Crystal record: ZrAuAl (F-43m)

This crystal was modelled from HfAuAl (F-43m) by replacing Hf by Zr.

The geometry is from r2SCAN (VASP, 450 eV cutoff) under symmetry constraints. Single-point runs followed with the hybrid HSE06 (Quantum ESPRESSO).

Computing times, on virtual CPUs of a shared Intel Xeon server
Method | k-points | One run
r2SCAN (VASP) | 9×9×9 | not given
OFR2 (VASP) | 9×9×9 | not given
LAK (VASP) | 9×9×9 | not given
HSE06 (Quantum ESPRESSO) | 5×5×5 | 5.4 min on 12 CPUs
DD-r2SCANH (VASP) | 5×5×5 | not given
RPA@r2SCAN (VASP) | n/a | not given
One run is the wall time to compute the 3-atom cell from scratch, at fixed geometry with those k-points, plus any analysis of its bands, orbitals and charges, which differs between methods. One run of DD-r2SCANH (VASP) leaves out the run for its permittivity. The RPA's time for a cell covers about twenty starts of its program, on the primitive cell and several k-meshes, which count as one run.

The HSE06 k-mesh misses a band edge, which was reached by a step of 0.20 eV along the r2SCAN bands. A mobility here is the drift mobility that phonons alone allow, with no impurities, defects or alloy disorder; a Hall mobility can be 0.6 to 2 times that. It is from the Boltzmann equation at the r2SCAN geometry, with bands fitted to a separate HSE06 run and spin–orbit coupling added. The phonons and couplings are PBEsol's, as the program for them takes no meta-GGA. The phonons are adjusted to match the speeds of sound and zone-centre vibrations of r2SCAN (VASP), and PBEsol's permittivity is lowered by a rule tuned to measured ones. In tests with r2SCAN the mobility was 0.7 to 1.2 times the highest measured one for the purest crystals (Si, Ge, GaAs and InP). Across 33 crystals this ratio was typically 1.3, as it was with PBEsol, and between 0.8 and 5 in four cases out of five. A change of under about 10% can be numerical. For holes, two kinds of valley lie so close in energy that HSE06's usual error could change the mobility greatly.

The crystal is cubic (F-43m). Its primitive cell in JSON:
{"lattice_angstrom": [[0.0, 3.145, 3.145], [3.145, 0.0, 3.145], [3.145, 3.145, 0.0]], "species": ["Al", "Zr", "Au"], "fractional": [[0.5, 0.5, 0.5], [0.0, 0.0, 0.0], [0.75, 0.75, 0.75]]}

Band gap (eV): r2SCAN gives 0.74, HSE06 gives 0.90
Formation energy (eV/atom): r2SCAN gives −0.674
Volume per atom (Å³): r2SCAN gives 20.74
Electron mobility at 300 K (mean over directions), in cm²/(V s): r2SCAN gives 460

In r2SCAN the gap is direct; the valence edge is mainly Au p and Al p; the conduction edge is mainly Zr d and Au d. Local-orbital PBEsol in the program SIESTA disagrees on the band gap, giving 0.44 eV. PBEsol in the program Quantum ESPRESSO disagrees on the band gap, giving 0.45 eV.

At 0 K, r2SCAN finds no imaginary vibration at the zone centre. The RPA's numerical error is about 5 meV per atom in a crystal with a clear gap and 15 in one without, or at times three times that, so it doesn't resolve smaller differences. In RPA@r2SCAN (VASP), at the r2SCAN geometry, this crystal's formation energy from the elements is −0.562 eV/atom.